Relaxed structures: YTaO4

The amount of Cu in YTaO4 was varied, by putting it in place of one Ta atom in cells of 48 and 24 atoms. In each cell the atoms and the lattice relaxed.

Cu substituting for Ta in YTaO4 (C2/c), 12.5% Cu, spin-polarized, relaxed in r2SCAN (doubtful: the cell's symmetry or starting geometry may have kept it from a lower structure):
{"group": "C2", "cell": {"a": 15.474, "b": 10.955, "c": 7.717, "beta": 116.48}, "sites": [["Cu", "2b", 0, 0.8896, 0.5], ["O", "4c", 0.0022, 0.8478, 0.2674], ["O", "4c", 0.0044, 0.3449, 0.2364], ["O", "4c", 0.0246, 0.6034, 0.3194], ["O", "4c", 0.0247, 0.1051, 0.8227], ["O", "4c", 0.0956, 0.0153, 0.5534], ["O", "4c", 0.1011, 0.5226, 0.0551], ["O", "4c", 0.1189, 0.7823, 0.1358], ["O", "4c", 0.1198, 0.2797, 0.6369], ["O", "4c", 0.1303, 0.7784, 0.616], ["O", "4c", 0.1308, 0.2818, 0.1135], ["O", "4c", 0.1489, 0.5217, 0.6943], ["O", "4c", 0.15, 0.0243, 0.1954], ["O", "4c", 0.2257, 0.1028, 0.9295], ["O", "4c", 0.2269, 0.6054, 0.4268], ["O", "4c", 0.2452, 0.8439, 0.0148], ["O", "4c", 0.2461, 0.3453, 0.513], ["Ta", "2a", 0, 0.4142, 0], ["Ta", "4c", 0.1244, 0.7148, 0.3758], ["Ta", "4c", 0.1255, 0.2133, 0.876], ["Ta", "4c", 0.2497, 0.9135, 0.2509], ["Y", "2a", 0, 0.9479, 0], ["Y", "2b", 0, 0.4447, 0.5], ["Y", "4c", 0.1235, 0.1802, 0.3738], ["Y", "4c", 0.124, 0.6813, 0.8754], ["Y", "4c", 0.2481, 0.9442, 0.751]]}

Cu substituting for Ta in YTaO4 (C2/c), 12.5% Cu, spin-polarized, relaxed in PBEsol (doubtful: the cell's symmetry or starting geometry may have kept it from a lower structure):
{"group": "C2", "cell": {"a": 15.4, "b": 10.889, "c": 7.691, "beta": 116.6}, "sites": [["Cu", "2b", 0, 0.8927, 0.5], ["O", "4c", 0.003, 0.8479, 0.2675], ["O", "4c", 0.0042, 0.3436, 0.238], ["O", "4c", 0.0242, 0.1033, 0.8221], ["O", "4c", 0.0243, 0.6025, 0.3196], ["O", "4c", 0.097, 0.0182, 0.5563], ["O", "4c", 0.1013, 0.5228, 0.0547], ["O", "4c", 0.1187, 0.7829, 0.1346], ["O", "4c", 0.1207, 0.2813, 0.6365], ["O", "4c", 0.13, 0.2816, 0.1137], ["O", "4c", 0.1301, 0.7793, 0.6178], ["O", "4c", 0.1487, 0.5231, 0.694], ["O", "4c", 0.1497, 0.025, 0.1955], ["O", "4c", 0.2263, 0.1016, 0.9306], ["O", "4c", 0.2269, 0.6044, 0.4264], ["O", "4c", 0.2455, 0.8429, 0.0138], ["O", "4c", 0.2464, 0.3444, 0.5119], ["Ta", "2a", 0, 0.4127, 0], ["Ta", "4c", 0.1244, 0.7156, 0.3767], ["Ta", "4c", 0.1255, 0.2134, 0.8755], ["Ta", "4c", 0.2498, 0.9128, 0.251], ["Y", "2a", 0, 0.948, 0], ["Y", "2b", 0, 0.445, 0.5], ["Y", "4c", 0.1235, 0.1792, 0.3752], ["Y", "4c", 0.1238, 0.681, 0.8755], ["Y", "4c", 0.2478, 0.9443, 0.7503]]}

Cu substituting for Ta in YTaO4 (C2/c), 25% Cu, spin-polarized, relaxed in r2SCAN (doubtful: the cells may differ in a second way, such as a distortion that only some of them made, so their differences needn't come from the stated change):
24
Lattice="0.1386 -5.4728 3.8505 0.2753 5.4884 3.8645 -6.9251 -0.0859 -0.012" pbc="T T T"
O -2.597 -0.294 0.868
Cu -4.082 0.848 0.982
O -6.385 -0.566 1.091
O -4.566 -2.318 2.518
O -0.997 3.22 2.513
O -4.267 0.33 2.773
Y -2.488 -1.486 2.925
Ta -5.945 -1.124 2.858
Y -5.855 4.021 2.94
O -0.82 0.374 3.077
O -0.341 -2.295 3.339
O -3.777 3.194 3.272
O -6.128 2.216 4.444
O -2.693 -3.13 4.479
O -5.746 -0.416 4.714
Y -0.686 -4.049 4.827
Ta -0.58 1.123 4.834
Y -4.043 1.448 4.832
O -2.456 -0.352 4.949
O -5.322 -3.478 5.141
O -1.945 2.344 5.161
O -0.519 0.359 6.629
Ta -2.285 -1.071 6.73
O -3.951 0.371 6.897

Cu substituting for Ta in YTaO4 (C2/c), 25% Cu, spin-polarized, relaxed in PBEsol (doubtful: the cells may differ in a second way, such as a distortion that only some of them made, so their differences needn't come from the stated change):
24
Lattice="0.1421 -5.4559 3.8568 0.2821 5.4389 3.8246 -6.8656 -0.0881 -0.024" pbc="T T T"
O -2.554 -0.264 0.877
Cu -4.038 0.934 1.01
O -6.323 -0.585 1.06
O -4.522 -2.347 2.505
O -0.975 3.176 2.475
Ta -5.911 -1.146 2.826
O -4.242 0.277 2.76
Y -2.483 -1.462 2.896
Y -5.768 3.934 2.864
O -0.812 0.353 3.048
O -3.705 3.12 3.244
O -0.385 -2.304 3.311
O -6.064 2.189 4.409
O -2.681 -3.14 4.469
O -5.704 -0.429 4.68
Y -0.599 -4.036 4.82
Ta -0.567 1.087 4.813
Y -4.006 1.401 4.806
O -2.419 -0.363 4.925
O -5.276 -3.399 5.114
O -1.931 2.317 5.139
O -0.497 0.319 6.607
Ta -2.242 -1.073 6.723
O -3.932 0.292 6.862

Cu substituting for Ta in YTaO4 (C2/c), 25% Cu, spin-polarized, relaxed in HSE06 (doubtful: the cells may differ in a second way, such as a distortion that only some of them made, so their differences needn't come from the stated change):
24
Lattice="0.1025 -5.5144 3.8675 0.2884 5.501 3.8373 -6.9262 -0.1173 0.0091" pbc="T T T"
O -2.599 -0.304 0.874
Cu -4.146 0.71 1.018
O -6.395 -0.623 1.117
O -4.547 -2.339 2.531
O -1.036 3.229 2.468
O -4.259 0.289 2.795
Y -2.465 -1.463 2.9
Ta -5.938 -1.173 2.885
Y -5.885 3.988 2.938
O -0.821 0.364 3.068
O -3.781 3.213 3.247
O -0.316 -2.322 3.338
O -6.136 2.159 4.436
O -2.7 -3.092 4.481
O -5.785 -0.468 4.744
Y -0.709 -4.1 4.835
Ta -0.574 1.092 4.83
Y -4.037 1.431 4.835
O -2.467 -0.369 4.94
O -5.389 -3.594 5.202
O -1.938 2.31 5.165
O -0.549 0.327 6.635
Ta -2.339 -1.08 6.729
O -3.955 0.357 6.91
